Relaxed structures: MgZrCoIn

The Zr and In atoms of MgZrCoIn were arranged in different patterns on the sites that they share. All patterns used one cell of 16 atoms with 8 of these sites, and the atoms and the lattice relaxed.

MgZrCoIn (F-43m), relaxed in PBEsol:
{"group": "F-43m", "cell": {"a": 6.433}, "sites": [["Co", "4b", 0, 0, 0.5], ["In", "4d", 0.25, 0.25, 0.75], ["Mg", "4a", 0, 0, 0], ["Zr", "4c", 0.25, 0.25, 0.25]]}

MgZrCoIn (P42/mmc), spin-polarized, relaxed in PBEsol:
{"group": "P4_2/mmc", "cell": {"a": 4.393, "c": 7.173}, "sites": [["Co", "2d", 0, 0.5, 0.5], ["In", "2e", 0, 0, 0.25], ["Mg", "2c", 0, 0.5, 0], ["Zr", "2f", 0.5, 0.5, 0.25]]}

MgZrCoIn (P4/nmm), relaxed in PBEsol:
{"group": "P4/nmm", "origin": 2, "cell": {"a": 4.74, "c": 6.364}, "sites": [["Co", "2c", 0.25, 0.25, 0.698], ["In", "2a", 0.25, 0.75, 0], ["Mg", "2c", 0.25, 0.25, 0.2364], ["Zr", "2b", 0.25, 0.75, 0.5]]}
